Relaxed structures: InGa6P3As4

One point defect at a time was put into InGa6P3As4: As-on-P antisite (site 2 of 3); Ga vacancy (site 3 of 6); P-on-Ga antisite (site 4 of 6). The perfect cell has 42 atoms. Its lattice was held, and the atoms relaxed.

A neutral As-on-P antisite (site 2 of 3) in InGa6P3As4 (R3m), 42-atom cell, relaxed in r2SCAN:
42
Lattice="0 -6.9058 0 5.9806 -3.4529 0 -1.9935 1.151 22.8312" pbc="T T T"
P 3.987 -9.205 0.666
P 1.995 -5.756 0.666
P -0.002 -2.303 0.666
Ga 3.987 -9.206 3.025
Ga 1.994 -5.755 3.025
Ga -0.001 -2.302 3.025
As 0.004 -4.606 3.854
As 3.987 -4.599 3.854
As 1.989 -1.153 3.854
In 0.045 -4.63 6.48
In 3.987 -4.552 6.48
In 1.949 -1.177 6.48
As 3.987 -6.906 7.473
P 1.994 -3.453 7.481
P 0 0 7.481
Ga 1.994 -3.453 9.833
Ga 0 0 9.833
Ga 3.987 -6.906 9.893
As 1.986 -5.75 10.676
As 0.008 -2.297 10.676
As 3.987 -2.312 10.676
Ga 1.988 -5.751 13.122
Ga 0.006 -2.298 13.122
Ga 3.987 -2.309 13.122
As 1.997 -8.054 13.946
As -0.004 -4.602 13.946
As 3.987 -4.608 13.946
Ga 1.995 -8.056 16.392
Ga -0.001 -4.603 16.392
Ga 3.987 -4.605 16.392
As 3.988 -6.906 17.216
As 1.994 -3.453 17.213
As 0 0 17.213
Ga 3.987 -6.906 19.665
Ga 1.994 -3.452 19.663
Ga 0 0 19.663
P 1.993 -5.755 20.395
P 0 -2.302 20.398
P 3.987 -2.302 20.398
Ga 1.993 -5.755 22.757
Ga 0 -2.302 22.762
Ga 3.987 -2.302 22.762

A neutral As-on-P antisite (site 2 of 3) in InGa6P3As4 (R3m), 42-atom cell, relaxed in PBEsol (doubtful: it relaxed to a cell whose proportions differ from the given one's by over 8%):
42
Lattice="-0.0002 -6.8902 0.0001 5.9672 -3.445 -0.0001 -1.9896 1.148 22.7575" pbc="T T T"
P 3.978 -9.184 0.662
P 1.991 -5.743 0.662
P -0.003 -2.298 0.662
Ga 3.978 -9.185 3.014
Ga 1.99 -5.742 3.014
Ga -0.002 -2.297 3.014
As 0.004 -4.596 3.841
As 3.978 -4.588 3.841
As 1.984 -1.151 3.841
In 0.046 -4.62 6.455
In 3.978 -4.54 6.455
In 1.943 -1.175 6.455
As 3.978 -6.89 7.443
P 1.989 -3.445 7.45
P 0 0 7.45
Ga 1.989 -3.445 9.795
Ga 0 0 9.795
Ga 3.978 -6.89 9.86
As 1.98 -5.736 10.638
As 0.009 -2.291 10.638
As 3.978 -2.307 10.638
Ga 1.982 -5.738 13.079
Ga 0.006 -2.293 13.079
Ga 3.978 -2.304 13.079
As 1.993 -8.036 13.901
As -0.005 -4.591 13.901
As 3.978 -4.599 13.901
Ga 1.99 -8.038 16.342
Ga -0.001 -4.593 16.342
Ga 3.978 -4.595 16.342
As 3.978 -6.891 17.166
As 1.989 -3.445 17.162
As 0 -0.001 17.162
Ga 3.978 -6.891 19.61
Ga 1.988 -3.445 19.607
Ga -0.001 -0.001 19.607
P 1.988 -5.742 20.331
P 0 -2.297 20.334
P 3.977 -2.297 20.334
Ga 1.988 -5.742 22.687
Ga -0.001 -2.297 22.692
Ga 3.977 -2.297 22.692

A neutral Ga vacancy (site 3 of 6) in InGa6P3As4 (R3m), 42-atom cell, relaxed in r2SCAN:
41
Lattice="0 -6.9058 0 5.9806 -3.4529 0 -1.9935 1.151 22.8312" pbc="T T T"
P 0.002 -2.303 0.645
P 1.996 -5.756 0.655
P 3.989 -2.303 0.655
Ga 1.995 -5.755 3.024
Ga 0.001 -2.302 3.018
Ga 3.988 -2.303 3.024
As 0.001 -4.603 3.87
As 3.989 -4.605 3.874
As 1.994 -1.152 3.87
In -0.001 -4.602 6.516
In 3.986 -4.603 6.523
In 1.992 -1.15 6.516
P 0.001 -6.903 7.499
P 3.985 -6.908 7.499
P 1.989 -3.45 7.499
Ga 3.985 -6.904 9.866
Ga 1.992 -3.452 9.867
Ga -0.003 0.001 9.866
As 1.998 -5.75 10.704
As -0.009 -2.297 10.705
As 3.985 -2.309 10.704
Ga 2.04 -5.725 13.186
Ga 3.984 -2.357 13.186
Ga -0.051 -2.272 13.189
As 1.992 -8.055 13.957
As -0.003 -4.603 13.957
As 3.983 -4.602 14.159
Ga 1.995 -8.057 16.424
Ga 0 -4.605 16.424
As 3.988 -6.702 17.118
As 2.17 -3.555 17.117
As -0.175 -0.103 17.118
Ga 3.989 -6.891 19.578
Ga 2.011 -3.463 19.58
Ga -0.012 -0.009 19.578
P 3.989 -9.204 20.351
P 1.992 -5.759 20.351
P 0.007 -2.306 20.351
Ga 3.989 -9.204 22.723
Ga 1.991 -5.758 22.723
Ga 0.007 -2.306 22.723

A neutral Ga vacancy (site 3 of 6) in InGa6P3As4 (R3m), 42-atom cell, relaxed in PBEsol (doubtful: it relaxed to a cell whose proportions differ from the given one's by over 8%):
41
Lattice="-0.0002 -6.8902 0.0001 5.9672 -3.445 -0.0001 -1.9896 1.148 22.7575" pbc="T T T"
P 1.991 -5.743 0.639
P 0.001 -2.298 0.625
P 3.98 -2.298 0.639
Ga 1.992 -5.742 3.004
Ga 0 -2.297 2.994
Ga 3.979 -2.299 3.004
As 0.001 -4.593 3.852
As 3.981 -4.595 3.86
As 1.989 -1.15 3.852
In -0.002 -4.592 6.489
In 3.977 -4.593 6.502
In 1.987 -1.148 6.489
P 0.002 -6.887 7.476
P 3.976 -6.894 7.475
P 1.983 -3.442 7.476
Ga 0.001 -6.888 9.84
Ga 3.976 -6.892 9.84
Ga 1.985 -3.443 9.841
As 1.997 -5.735 10.689
As -0.013 -2.289 10.69
As 3.977 -2.307 10.689
Ga 2.06 -5.697 13.169
Ga 3.975 -2.381 13.168
Ga -0.076 -2.253 13.173
As 1.987 -8.036 13.925
As -0.004 -4.593 13.925
As 3.973 -4.591 14.251
Ga 1.99 -8.037 16.392
Ga -0.001 -4.596 16.392
As 3.979 -6.62 17.033
As 2.219 -3.579 17.032
As -0.234 -0.137 17.033
Ga 3.98 -6.874 19.494
Ga 2.008 -3.457 19.497
Ga -0.014 -0.011 19.494
P 3.98 -9.181 20.265
P 1.984 -5.748 20.265
P 0.009 -2.303 20.265
Ga 3.979 -9.182 22.634
Ga 1.984 -5.747 22.634
Ga 0.008 -2.302 22.634

A neutral P-on-Ga antisite (site 4 of 6) in InGa6P3As4 (R3m), 42-atom cell, spin-polarized, relaxed in r2SCAN:
42
Lattice="0 -6.9058 0 5.9806 -3.4529 0 -1.9935 1.151 22.8312" pbc="T T T"
P 1.994 -5.754 0.682
P -0.001 -2.303 0.682
P 3.985 -2.301 0.676
Ga 1.995 -5.755 3.04
Ga 0.001 -2.304 3.04
Ga 3.987 -2.302 3.03
As -0.001 -4.607 3.86
As 3.989 -4.601 3.86
As 1.998 -1.153 3.86
In 2 -8.059 6.485
In -0.007 -4.606 6.486
In 3.987 -4.595 6.486
P 0.009 -6.91 7.443
P 3.987 -6.894 7.443
P 1.984 -3.457 7.444
Ga 3.988 -6.895 9.786
Ga 1.986 -3.458 9.786
Ga 0.01 -0.005 9.786
As 3.989 -9.208 10.543
As 1.995 -5.755 10.639
As 0.001 -2.302 10.639
Ga 1.993 -5.756 13.09
Ga 0 -2.302 13.09
P 3.986 -2.302 13.105
As 0.032 -4.585 13.977
As 3.986 -4.643 13.978
As 1.961 -1.133 13.979
Ga 0.001 -4.603 16.424
Ga 3.986 -4.606 16.424
Ga 1.991 -1.15 16.425
As 3.986 -6.908 17.239
As 1.995 -3.452 17.239
As -0.003 0.002 17.239
Ga 3.987 -6.911 19.692
Ga 1.997 -3.451 19.692
Ga -0.004 0.002 19.692
P 1.994 -5.755 20.415
P 0 -2.303 20.415
P 3.988 -2.303 20.425
Ga 1.993 -5.754 22.778
Ga -0.002 -2.302 22.778
Ga 3.987 -2.302 22.785

A neutral P-on-Ga antisite (site 4 of 6) in InGa6P3As4 (R3m), 42-atom cell, spin-polarized, relaxed in PBEsol (doubtful: it relaxed to a cell whose proportions differ from the given one's by over 8%):
42
Lattice="-0.0002 -6.8902 0.0001 5.9672 -3.445 -0.0001 -1.9896 1.148 22.7575" pbc="T T T"
P 1.988 -5.741 0.673
P -0.001 -2.297 0.673
P 3.976 -2.296 0.67
Ga 1.991 -5.742 3.025
Ga 0.001 -2.298 3.025
Ga 3.979 -2.297 3.021
As 3.98 -4.593 3.85
As 1.992 -1.15 3.85
As 0.001 -4.595 3.85
In 0 -4.593 6.465
In 3.978 -4.592 6.464
In 1.99 -1.148 6.463
P 0.001 -6.891 7.423
P 3.978 -6.889 7.425
P 1.988 -3.445 7.425
Ga 0.011 -6.896 9.759
Ga 3.981 -6.882 9.761
Ga 1.984 -3.45 9.762
As 3.983 -9.188 10.572
As 1.992 -5.743 10.595
As 0.003 -2.297 10.595
Ga 1.989 -5.745 13.031
Ga 0.002 -2.295 13.031
P 3.975 -2.296 13.072
As 0.022 -4.58 13.913
As 3.977 -4.621 13.914
As 1.962 -1.133 13.922
Ga -0.007 -4.596 16.369
Ga 3.976 -4.588 16.37
Ga 1.989 -1.15 16.375
As 3.976 -6.887 17.18
As 1.984 -3.447 17.179
As -0.002 0 17.182
Ga 3.977 -6.893 19.638
Ga 1.989 -3.445 19.638
Ga -0.004 0.001 19.639
P 1.988 -5.742 20.347
P -0.001 -2.297 20.347
P 3.977 -2.297 20.353
Ga 1.987 -5.741 22.708
Ga -0.002 -2.297 22.708
Ga 3.976 -2.297 22.713
